Relaxed structures: Pb5SSe4

Films of Pb5SSe4 with (100) faces were cut to different thicknesses. Each has the bulk's composition, and bare surfaces. Indices refer to the conventional cell of the ordered crystal (Immm). On the cubic axes of the simpler crystal in which S and Se aren't told apart, (100) is of the type {110}. The in-plane lattice was held at the bulk's, and all atoms relaxed.

The (100) surface of Pb5SSe4 (Immm), 4.4 Å film, relaxed in PBE (GPAW):
20
Lattice="21.807 0 0 0 6.168 0 0 0 15.1829" pbc="T T F"
Se 2.16 0 6.607
Se 6.569 0 6.622
Se 15.238 0 6.622
Se 19.647 0 6.607
Pb 2.141 3.084 6.686
Pb 6.541 3.084 6.725
Pb 10.903 3.084 6.714
Pb 15.266 3.084 6.725
Pb 19.666 3.084 6.686
S 10.903 0 6.8
S 0 3.084 8.383
Pb 0 0 8.469
Pb 4.362 0 8.458
Pb 8.762 0 8.497
Pb 13.045 0 8.497
Pb 17.445 0 8.458
Se 4.335 3.084 8.561
Se 8.743 3.084 8.576
Se 13.064 3.084 8.576
Se 17.472 3.084 8.561

The (100) surface of Pb5SSe4 (Immm), 6.5 Å film, relaxed in PBE (GPAW):
30
Lattice="21.807 0 0 0 6.168 0 0 0 17.3658" pbc="T T F"
Se 6.548 0 6.54
Se 15.259 0 6.54
Se 2.172 0 6.555
Se 19.635 0 6.555
Pb 6.534 3.084 6.609
Pb 10.903 3.084 6.641
Pb 15.273 3.084 6.609
S 10.903 0 6.676
Pb 2.109 3.084 6.67
Pb 19.698 3.084 6.67
Pb 0 0 8.683
Pb 4.379 0 8.683
Pb 8.816 0 8.683
Pb 12.991 0 8.683
Pb 17.428 0 8.683
S 0 3.084 8.683
Se 4.355 3.084 8.683
Se 8.751 3.084 8.683
Se 13.056 3.084 8.683
Se 17.452 3.084 8.683
S 10.903 0 10.689
Pb 2.109 3.084 10.696
Pb 10.903 3.084 10.725
Pb 19.698 3.084 10.696
Se 2.172 0 10.811
Se 6.548 0 10.825
Se 15.259 0 10.825
Se 19.635 0 10.811
Pb 6.534 3.084 10.757
Pb 15.273 3.084 10.757

The (100) surface of Pb5SSe4 (Immm), 8.7 Å film, relaxed in PBE (GPAW):
40
Lattice="21.807 0 0 0 6.168 0 0 0 19.5486" pbc="T T F"
Se 2.168 0 6.47
Se 6.587 0 6.461
Se 15.22 0 6.461
Se 19.639 0 6.47
S 10.903 0 6.628
Pb 2.12 3.084 6.631
Pb 6.547 3.084 6.59
Pb 10.903 3.084 6.595
Pb 15.26 3.084 6.59
Pb 19.687 3.084 6.631
Pb 0 0 8.382
Pb 4.388 0 8.352
Pb 8.776 0 8.387
Pb 13.031 0 8.387
Pb 17.419 0 8.352
S 0 3.084 8.405
Se 4.362 3.084 8.477
Se 8.739 3.084 8.48
Se 13.068 3.084 8.48
Se 17.445 3.084 8.477
Se 2.164 0 11.068
Se 6.542 0 11.072
S 10.903 0 11.143
Se 15.265 0 11.072
Se 19.643 0 11.068
Pb 2.127 3.084 11.161
Pb 6.515 3.084 11.197
Pb 10.903 3.084 11.167
Pb 15.292 3.084 11.197
Pb 19.68 3.084 11.161
Pb 8.784 0 12.918
Pb 13.023 0 12.918
S 0 3.084 12.921
Pb 0 0 12.954
Pb 4.356 0 12.959
Pb 17.451 0 12.959
Se 4.316 3.084 13.088
Se 8.735 3.084 13.079
Se 13.072 3.084 13.079
Se 17.49 3.084 13.088
